Relaxed structures: HfZr3Zn8

One point defect at a time was put into HfZr3Zn8: Zn vacancy (site 2 of 4); Zr vacancy (next to 3 Hf, 12 Zn and 1 Zr). The perfect cell has 36 atoms. Its lattice was held, and the atoms relaxed.

HfZr3Zn8 (P3m1), relaxed in r2SCAN+D3(BJ):
{"group": "P3m1", "cell": {"a": 5.181, "c": 8.29}, "sites": [["Hf", "1a", 0, 0, 0.0009], ["Zn", "1b", "1/3", "2/3", 0.0665], ["Zn", "1b", "1/3", "2/3", 0.5662], ["Zn", "3d", 0.1613, 0.3227, 0.3152], ["Zn", "3d", 0.5055, 0.011, 0.8173], ["Zr", "1a", 0, 0, 0.6304], ["Zr", "1c", "2/3", "1/3", 0.1343], ["Zr", "1c", "2/3", "1/3", 0.4997]]}

A neutral Zn vacancy (site 2 of 4) in HfZr3Zn8 (P3m1), 36-atom cell, relaxed in r2SCAN (doubtful: the result may have an error that comes from the set-up or the analysis):
{"group": "P31m", "cell": {"a": 9.031, "c": 8.349}, "sites": [["Hf", "3c", 0, 0.6495, 0.0044], ["Zn", "1a", 0, 0, 0.5662], ["Zn", "2b", "1/3", "2/3", 0.0664], ["Zn", "2b", "1/3", "2/3", 0.5659], ["Zn", "3c", 0, 0.1681, 0.8195], ["Zn", "3c", 0, 0.8314, 0.3116], ["Zn", "6d", 0.1604, 0.6672, 0.3163], ["Zn", "6d", 0.1614, 0.4927, 0.8157], ["Zr", "3c", 0, 0.3249, 0.1288], ["Zr", "3c", 0, 0.3343, 0.4928], ["Zr", "3c", 0, 0.6717, 0.642]]}

A neutral Zn vacancy (site 2 of 4) in HfZr3Zn8 (P3m1), 36-atom cell, relaxed in PBEsol (doubtful: the result may have an error that comes from the set-up or the analysis):
{"group": "P31m", "cell": {"a": 8.977, "c": 8.244}, "sites": [["Hf", "3c", 0, 0.6544, 0.003], ["Zn", "1a", 0, 0, 0.5657], ["Zn", "2b", "1/3", "2/3", 0.0664], ["Zn", "2b", "1/3", "2/3", 0.5661], ["Zn", "3c", 0, 0.1673, 0.8222], ["Zn", "3c", 0, 0.8323, 0.3085], ["Zn", "6d", 0.1605, 0.6678, 0.317], ["Zn", "6d", 0.1609, 0.4924, 0.8155], ["Zr", "3c", 0, 0.3325, 0.4924], ["Zr", "3c", 0, 0.3328, 0.131], ["Zr", "3c", 0, 0.6706, 0.6409]]}

A neutral Zn vacancy (site 2 of 4) in HfZr3Zn8 (P3m1), 36-atom cell, relaxed in r2SCAN+D3(BJ) (doubtful: the result may have an error that comes from the set-up or the analysis):
{"group": "P31m", "cell": {"a": 8.974, "c": 8.29}, "sites": [["Hf", "3c", 0, 0.6517, 0.0038], ["Zn", "1a", 0, 0, 0.5662], ["Zn", "2b", "1/3", "2/3", 0.0663], ["Zn", "2b", "1/3", "2/3", 0.5659], ["Zn", "3c", 0, 0.1677, 0.8207], ["Zn", "3c", 0, 0.8318, 0.3107], ["Zn", "6d", 0.1604, 0.6672, 0.3164], ["Zn", "6d", 0.1613, 0.4927, 0.8156], ["Zr", "3c", 0, 0.327, 0.1294], ["Zr", "3c", 0, 0.3335, 0.4925], ["Zr", "3c", 0, 0.6712, 0.6419]]}

A neutral Zr vacancy (next to 3 Hf, 12 Zn and 1 Zr) in HfZr3Zn8 (P3m1), 36-atom cell, relaxed in r2SCAN:
{"group": "P31m", "cell": {"a": 9.031, "c": 8.349}, "sites": [["Hf", "3c", 0, 0.3086, 0.0152], ["Zn", "3c", 0, 0.4912, 0.3152], ["Zn", "3c", 0, 0.6579, 0.0666], ["Zn", "3c", 0, 0.6629, 0.565], ["Zn", "3c", 0, 0.8396, 0.8106], ["Zn", "6d", 0.1673, 0.3386, 0.3179], ["Zn", "6d", 0.1699, 0.6647, 0.8171], ["Zr", "1a", 0, 0, 0.4682], ["Zr", "2b", "1/3", "2/3", 0.1237], ["Zr", "2b", "1/3", "2/3", 0.5014], ["Zr", "3c", 0, 0.3263, 0.6354]]}

A neutral Zr vacancy (next to 3 Hf, 12 Zn and 1 Zr) in HfZr3Zn8 (P3m1), 36-atom cell, relaxed in PBEsol:
{"group": "P31m", "cell": {"a": 8.977, "c": 8.244}, "sites": [["Hf", "3c", 0, 0.3116, 0.0128], ["Zn", "3c", 0, 0.4915, 0.315], ["Zn", "3c", 0, 0.6597, 0.0665], ["Zn", "3c", 0, 0.6627, 0.565], ["Zn", "3c", 0, 0.8391, 0.8107], ["Zn", "6d", 0.1659, 0.3368, 0.3178], ["Zn", "6d", 0.1701, 0.6644, 0.8173], ["Zr", "1a", 0, 0, 0.4738], ["Zr", "2b", "1/3", "2/3", 0.1263], ["Zr", "2b", "1/3", "2/3", 0.5], ["Zr", "3c", 0, 0.3281, 0.6353]]}

A neutral Zr vacancy (next to 3 Hf, 12 Zn and 1 Zr) in HfZr3Zn8 (P3m1), 36-atom cell, relaxed in r2SCAN+D3(BJ):
{"group": "P31m", "cell": {"a": 8.974, "c": 8.29}, "sites": [["Hf", "3c", 0, 0.3072, 0.0162], ["Zn", "3c", 0, 0.4912, 0.3149], ["Zn", "3c", 0, 0.6584, 0.0666], ["Zn", "3c", 0, 0.6633, 0.5651], ["Zn", "3c", 0, 0.8397, 0.811], ["Zn", "6d", 0.1672, 0.3381, 0.3181], ["Zn", "6d", 0.1697, 0.6648, 0.8168], ["Zr", "1a", 0, 0, 0.4688], ["Zr", "2b", "1/3", "2/3", 0.1224], ["Zr", "2b", "1/3", "2/3", 0.5002], ["Zr", "3c", 0, 0.3271, 0.6359]]}
